Relaxed structures: SrIr2In2

In SrIr2In2, every Ir atom was replaced by Mg, Co or Cu. Each began in the structure of SrIr2In2, and the atoms and the lattice relaxed within its symmetry.

SrIr2In2 (I4/mmm), relaxed in PBEsol (our DFT code):
{"group": "I4/mmm", "cell": {"a": 4.474, "c": 11.015}, "sites": [["In", "4d", 0, 0.5, 0.25], ["Ir", "4e", 0, 0, 0.3904], ["Sr", "2a", 0, 0, 0]]}

SrIr2In2 (I4/mmm), relaxed in AM05 (VASP):
{"group": "I4/mmm", "cell": {"a": 4.478, "c": 11.0}, "sites": [["In", "4d", 0, 0.5, 0.25], ["Ir", "4e", 0, 0, 0.3903], ["Sr", "2a", 0, 0, 0]]}

SrIr2In2 (I4/mmm), relaxed in BEEF-vdW (VASP):
{"group": "I4/mmm", "cell": {"a": 4.555, "c": 11.296}, "sites": [["In", "4d", 0, 0.5, 0.25], ["Ir", "4e", 0, 0, 0.3909], ["Sr", "2a", 0, 0, 0]]}

SrIr2In2 (I4/mmm), relaxed in LDA (SIESTA):
{"group": "I4/mmm", "cell": {"a": 4.427, "c": 11.055}, "sites": [["In", "4d", 0, 0.5, 0.25], ["Ir", "4e", 0, 0, 0.3914], ["Sr", "2a", 0, 0, 0]]}

SrMg2In2 (I4/mmm), relaxed in PBEsol (our DFT code):
{"group": "I4/mmm", "cell": {"a": 4.691, "c": 12.584}, "sites": [["In", "4d", 0, 0.5, 0.25], ["Mg", "4e", 0, 0, 0.3871], ["Sr", "2a", 0, 0, 0]]}

SrMg2In2 (I4/mmm), relaxed in AM05 (VASP):
{"group": "I4/mmm", "cell": {"a": 4.688, "c": 12.684}, "sites": [["In", "4d", 0, 0.5, 0.25], ["Mg", "4e", 0, 0, 0.3874], ["Sr", "2a", 0, 0, 0]]}

SrMg2In2 (I4/mmm), relaxed in BEEF-vdW (VASP):
{"group": "I4/mmm", "cell": {"a": 4.828, "c": 12.746}, "sites": [["In", "4d", 0, 0.5, 0.25], ["Mg", "4e", 0, 0, 0.3873], ["Sr", "2a", 0, 0, 0]]}

SrMg2In2 (I4/mmm), relaxed in r2SCAN (VASP):
{"group": "I4/mmm", "cell": {"a": 4.753, "c": 12.569}, "sites": [["In", "4d", 0, 0.5, 0.25], ["Mg", "4e", 0, 0, 0.3856], ["Sr", "2a", 0, 0, 0]]}

SrMg2In2 (I4/mmm), relaxed in HSE06 (our DFT code):
{"group": "I4/mmm", "cell": {"a": 4.797, "c": 12.52}, "sites": [["In", "4d", 0, 0.5, 0.25], ["Mg", "4e", 0, 0, 0.3853], ["Sr", "2a", 0, 0, 0]]}

SrCo2In2 (I4/mmm), relaxed in PBEsol (our DFT code):
{"group": "I4/mmm", "cell": {"a": 4.398, "c": 10.251}, "sites": [["Co", "4e", 0, 0, 0.3944], ["In", "4d", 0, 0.5, 0.25], ["Sr", "2a", 0, 0, 0]]}

SrCo2In2 (I4/mmm), relaxed in AM05 (VASP):
{"group": "I4/mmm", "cell": {"a": 4.402, "c": 10.257}, "sites": [["Co", "4e", 0, 0, 0.3944], ["In", "4d", 0, 0.5, 0.25], ["Sr", "2a", 0, 0, 0]]}

SrCo2In2 (I4/mmm), relaxed in BEEF-vdW (VASP):
{"group": "I4/mmm", "cell": {"a": 4.498, "c": 10.539}, "sites": [["Co", "4e", 0, 0, 0.3949], ["In", "4d", 0, 0.5, 0.25], ["Sr", "2a", 0, 0, 0]]}

SrCo2In2 (I4/mmm), relaxed in r2SCAN (VASP):
{"group": "I4/mmm", "cell": {"a": 4.448, "c": 10.299}, "sites": [["Co", "4e", 0, 0, 0.3952], ["In", "4d", 0, 0.5, 0.25], ["Sr", "2a", 0, 0, 0]]}

SrCo2In2 (I4/mmm), relaxed in HSE06 (our DFT code):
{"group": "I4/mmm", "cell": {"a": 4.436, "c": 10.336}, "sites": [["Co", "4e", 0, 0, 0.3992], ["In", "4d", 0, 0.5, 0.25], ["Sr", "2a", 0, 0, 0]]}

SrCo2In2 (I4/mmm), relaxed in LDA (SIESTA):
{"group": "I4/mmm", "cell": {"a": 4.367, "c": 10.021}, "sites": [["Co", "4e", 0, 0, 0.3934], ["In", "4d", 0, 0.5, 0.25], ["Sr", "2a", 0, 0, 0]]}

SrCu2In2 (I4/mmm), relaxed in PBEsol (our DFT code):
{"group": "I4/mmm", "cell": {"a": 4.383, "c": 11.16}, "sites": [["Cu", "4e", 0, 0, 0.391], ["In", "4d", 0, 0.5, 0.25], ["Sr", "2a", 0, 0, 0]]}

SrCu2In2 (I4/mmm), relaxed in AM05 (VASP):
{"group": "I4/mmm", "cell": {"a": 4.393, "c": 11.196}, "sites": [["Cu", "4e", 0, 0, 0.3907], ["In", "4d", 0, 0.5, 0.25], ["Sr", "2a", 0, 0, 0]]}

SrCu2In2 (I4/mmm), relaxed in BEEF-vdW (VASP):
{"group": "I4/mmm", "cell": {"a": 4.514, "c": 11.573}, "sites": [["Cu", "4e", 0, 0, 0.3923], ["In", "4d", 0, 0.5, 0.25], ["Sr", "2a", 0, 0, 0]]}

SrCo2In2 (I4/mmm), held on the lattice of SrIr2In2, spin-polarized, relaxed in PBEsol (our DFT code):
{"group": "I4/mmm", "cell": {"a": 4.474, "c": 11.016}, "sites": [["Co", "4e", 0, 0, 0.398], ["In", "4d", 0, 0.5, 0.25], ["Sr", "2a", 0, 0, 0]]}

SrCo2In2 (I4/mmm), held on the lattice of SrIr2In2, spin-polarized, relaxed in AM05 (VASP):
{"group": "I4/mmm", "cell": {"a": 4.478, "c": 11.0}, "sites": [["Co", "4e", 0, 0, 0.3977], ["In", "4d", 0, 0.5, 0.25], ["Sr", "2a", 0, 0, 0]]}

SrCo2In2 (I4/mmm), held on the lattice of SrIr2In2, spin-polarized, relaxed in BEEF-vdW (VASP):
{"group": "I4/mmm", "cell": {"a": 4.555, "c": 11.296}, "sites": [["Co", "4e", 0, 0, 0.3995], ["In", "4d", 0, 0.5, 0.25], ["Sr", "2a", 0, 0, 0]]}

SrCo2In2 (I4/mmm), held on the lattice of SrIr2In2, spin-polarized, relaxed in r2SCAN (VASP) (doubtful):
{"group": "I4/mmm", "cell": {"a": 4.512, "c": 11.078}, "sites": [["Co", "4e", 0, 0, 0.4011], ["In", "4d", 0, 0.5, 0.25], ["Sr", "2a", 0, 0, 0]]}

SrCo2In2 (I4/mmm), held on the lattice of SrIr2In2, spin-polarized, relaxed in HSE06 (our DFT code) (doubtful):
{"group": "I4/mmm", "cell": {"a": 4.5, "c": 11.06}, "sites": [["Co", "4e", 0, 0, 0.401], ["In", "4d", 0, 0.5, 0.25], ["Sr", "2a", 0, 0, 0]]}
